Relaxed structures: LaPtGaN

Superlattices of LaPtGaN and LaPdGaN were built with (100) interfaces. Each has n planes of Pt and then n of Pd, and n was varied. Indices refer to the conventional cell of the ordered crystal (P4/nmm). Each stands free: its atoms and lattice relaxed, so the two kinds of layer share one in-plane lattice. The two pure crystals are given unstrained, in the same structure.

LaPtGaN (P4/nmm), relaxed in BEEF-vdW (VASP):
{"group": "P4/nmm", "origin": 2, "cell": {"a": 4.012, "c": 9.037}, "sites": [["Ga", "2c", 0.25, 0.25, 0.1693], ["La", "2c", 0.25, 0.25, 0.6436], ["N", "2c", 0.25, 0.25, 0.3855], ["Pt", "2a", 0.25, 0.75, 0]]}

La2PdPtGa2N2 (P-4m2), 1 + 1 superlattice, relaxed in PBEsol (VASP):
{"group": "P-4m2", "cell": {"a": 3.906, "c": 9.007}, "sites": [["Ga", "2g", 0, 0.5, 0.8306], ["La", "2g", 0, 0.5, 0.3577], ["N", "2g", 0, 0.5, 0.6164], ["Pd", "1a", 0, 0, 0], ["Pt", "1b", 0.5, 0.5, 0]]}

La2PdPtGa2N2 (P-4m2), 1 + 1 superlattice, relaxed in BEEF-vdW (VASP):
{"group": "P-4m2", "cell": {"a": 3.996, "c": 9.107}, "sites": [["Ga", "2g", 0, 0.5, 0.8305], ["La", "2g", 0, 0.5, 0.3581], ["N", "2g", 0, 0.5, 0.6148], ["Pd", "1a", 0, 0, 0], ["Pt", "1b", 0.5, 0.5, 0]]}

La2PdPtGa2N2 (P21/m), 2 + 2 superlattice, relaxed in PBEsol (VASP):
{"group": "P2_1/m", "cell": {"a": 7.808, "b": 3.909, "c": 9.01, "beta": 90.06}, "sites": [["Ga", "2e", 0.1259, 0.25, 0.8304], ["Ga", "2e", 0.3754, 0.75, 0.1693], ["La", "2e", 0.1245, 0.25, 0.3572], ["La", "2e", 0.3745, 0.75, 0.6416], ["N", "2e", 0.1251, 0.25, 0.6161], ["N", "2e", 0.3742, 0.75, 0.3836], ["Pd", "2e", 0.3763, 0.25, 0.0001], ["Pt", "2e", 0.126, 0.75, 0.9995]]}

La2PdPtGa2N2 (P21/m), 2 + 2 superlattice, relaxed in BEEF-vdW (VASP):
{"group": "P2_1/m", "cell": {"a": 7.99, "b": 4.002, "c": 9.099, "beta": 90.07}, "sites": [["Ga", "2e", 0.1251, 0.25, 0.8307], ["Ga", "2e", 0.3746, 0.75, 0.1694], ["La", "2e", 0.1244, 0.25, 0.3576], ["La", "2e", 0.3743, 0.75, 0.6417], ["N", "2e", 0.1248, 0.25, 0.6147], ["N", "2e", 0.3737, 0.75, 0.3855], ["Pd", "2e", 0.3763, 0.25, 0.9999], ["Pt", "2e", 0.1259, 0.75, 0.9989]]}

LaPdGaN (P4/nmm), relaxed in PBEsol (VASP):
{"group": "P4/nmm", "origin": 2, "cell": {"a": 3.886, "c": 9.078}, "sites": [["Ga", "2c", 0.25, 0.25, 0.1696], ["La", "2c", 0.25, 0.25, 0.6406], ["N", "2c", 0.25, 0.25, 0.3832], ["Pd", "2a", 0.25, 0.75, 0]]}

LaPdGaN (P4/nmm), relaxed in BEEF-vdW (VASP):
{"group": "P4/nmm", "origin": 2, "cell": {"a": 3.972, "c": 9.211}, "sites": [["Ga", "2c", 0.25, 0.25, 0.1706], ["La", "2c", 0.25, 0.25, 0.6399], ["N", "2c", 0.25, 0.25, 0.3852], ["Pd", "2a", 0.25, 0.75, 0]]}
